Relaxed structures: La3ScO

One point defect at a time was put into La3ScO: La vacancy; H interstitial. The perfect cell has 35 atoms. Its lattice was held, and the atoms relaxed.

La3ScO (Pm-3m), relaxed in PBEsol:
{"group": "Pm-3m", "cell": {"a": 5.035}, "sites": [["La", "3c", 0, 0.5, 0.5], ["O", "1b", 0.5, 0.5, 0.5], ["Sc", "1a", 0, 0, 0]]}

A neutral La vacancy in La3ScO (Pm-3m), 35-atom cell, relaxed in r2SCAN:
34
Lattice="5.1265 5.1265 5.1265 10.253 0 -5.1265 -5.1265 10.253 0" pbc="T T T"
La 7.797 5.112 -2.562
La 5.117 7.614 -2.598
O 2.574 7.73 -2.608
O 7.69 7.69 -2.563
La 2.661 10.293 -2.585
La 7.582 10.267 -2.565
La 5.055 2.6 -2.489
O 7.51 2.599 -2.541
La 10.263 7.766 -2.528
Sc -0.007 5.248 -0.083
La 2.703 12.813 -0.066
La 7.614 12.825 -0.061
Sc 5.106 5.148 -0.004
La -2.562 7.686 -0.003
La 2.563 7.69 0
La 7.689 7.693 0.003
Sc 0.02 10.231 0.004
Sc 10.253 10.253 0
La 2.424 2.566 0.066
Sc 10.27 5.245 0.1
La 12.892 7.681 0.061
Sc 5.133 10.132 0.083
O -2.383 12.78 2.541
La 0.071 12.779 2.489
O 2.615 12.815 2.504
La 2.466 5.087 2.585
La 7.69 5.127 2.563
O 2.553 7.65 2.608
La 5.1 7.618 2.55
O 7.638 7.691 2.623
La 2.619 10.243 2.565
La 7.634 10.263 2.562
La 5.153 12.888 2.576
Sc -0.017 15.261 5.027

A neutral La vacancy in La3ScO (Pm-3m), 35-atom cell, relaxed in PBEsol:
34
Lattice="5.0353 5.0351 5.0351 10.07 0.0003 -5.0349 -5.0349 10.07 -0.0003" pbc="T T T"
O 2.531 7.588 -2.551
La 4.98 2.548 -2.456
O 7.439 2.546 -2.5
La 7.665 5.009 -2.514
La 5.03 7.484 -2.542
O 7.553 7.553 -2.518
La 2.629 10.119 -2.531
La 7.44 10.096 -2.521
Sc -0.006 5.158 -0.095
La 2.65 12.589 -0.056
La 7.477 12.597 -0.053
Sc 5.02 5.04 -0.002
La -2.516 7.551 -0.004
La 2.518 7.553 0
La 7.552 7.555 0.004
Sc 0.015 10.065 0.002
Sc 10.07 10.07 0
La 2.386 2.516 0.055
Sc 10.095 5.164 0.116
La 12.664 7.544 0.053
Sc 5.042 9.948 0.095
La 2.406 4.986 2.531
La 7.553 5.035 2.518
La 5.007 7.489 2.503
La 0.005 7.622 2.542
La 2.563 10.065 2.518
La 7.508 10.076 2.517
O -2.403 12.559 2.5
La 0.055 12.557 2.456
O 2.565 12.588 2.471
La 5.064 12.651 2.532
O 2.504 7.518 2.551
O 7.506 7.553 2.564
Sc -0.024 14.977 4.919

A neutral H interstitial in La3ScO (Pm-3m), 35-atom cell, relaxed in r2SCAN:
36
Lattice="5.1265 5.1265 5.1265 10.253 0 -5.1265 -5.1265 10.253 0" pbc="T T T"
Sc 10.252 0.004 -5.123
La 5.127 2.563 -2.563
O 7.683 2.564 -2.563
La 10.247 2.587 -2.566
O 12.806 2.573 -2.562
La 7.672 5.123 -2.574
O 2.563 7.69 -2.563
La 5.119 7.669 -2.573
O 7.674 7.676 -2.57
La 2.577 10.256 -2.552
La 7.666 10.253 -2.563
Sc 10.245 10.248 -0.094
La 2.574 2.562 0.01
Sc 0.001 5.123 -0.004
Sc 5.126 5.124 -0.004
Sc 10.254 5.129 0.004
La -2.563 7.69 0
La 2.563 7.691 0.007
La 7.695 7.689 -0.01
La 12.806 7.691 -0.01
Sc 5.127 10.253 0
La 2.558 12.817 0.01
La 7.69 12.815 -0.007
Sc 0.008 10.258 0.094
La 2.563 5.127 2.563
La 7.708 5.13 2.574
La -0.003 7.681 2.559
O 2.574 7.68 2.562
La 5.133 7.667 2.566
O 7.697 7.689 2.563
La 7.676 10.25 2.552
H 0 10.253 2.563
La 2.587 10.253 2.563
La 0.003 12.825 2.568
O 2.579 12.83 2.57
La 5.134 12.837 2.573

A neutral H interstitial in La3ScO (Pm-3m), 35-atom cell, relaxed in PBEsol:
36
Lattice="5.0353 5.0351 5.0351 10.07 0.0003 -5.0349 -5.0349 10.07 -0.0003" pbc="T T T"
Sc 10.067 0.006 -5.032
La 5.035 2.518 -2.517
O 7.547 2.519 -2.517
La 10.065 2.541 -2.517
O 12.579 2.526 -2.517
La 7.533 5.033 -2.526
La 5.03 7.535 -2.524
O 7.54 7.542 -2.522
La 10.068 7.533 -2.521
O 2.518 7.553 -2.518
La 2.528 10.072 -2.509
La 7.525 10.071 -2.518
Sc 10.064 10.067 -0.09
La 2.525 2.515 0.007
Sc 0.003 5.03 -0.003
Sc 5.035 5.035 -0.005
Sc 10.071 5.035 0.005
La -2.517 7.553 0
La 2.515 7.556 0.005
La 7.558 7.554 -0.007
La 12.58 7.556 -0.007
Sc 5.035 10.07 0
La 2.512 12.587 0.007
La 7.555 12.585 -0.005
Sc 0.006 10.073 0.089
La 2.518 5.035 2.517
La 7.572 5.038 2.526
O 2.526 7.545 2.517
La 5.041 7.53 2.517
O 7.558 7.552 2.517
H 0 10.07 2.517
La 2.546 10.07 2.518
La 7.543 10.068 2.509
La 0.002 12.607 2.52
O 2.53 12.598 2.522
La 5.04 12.606 2.524
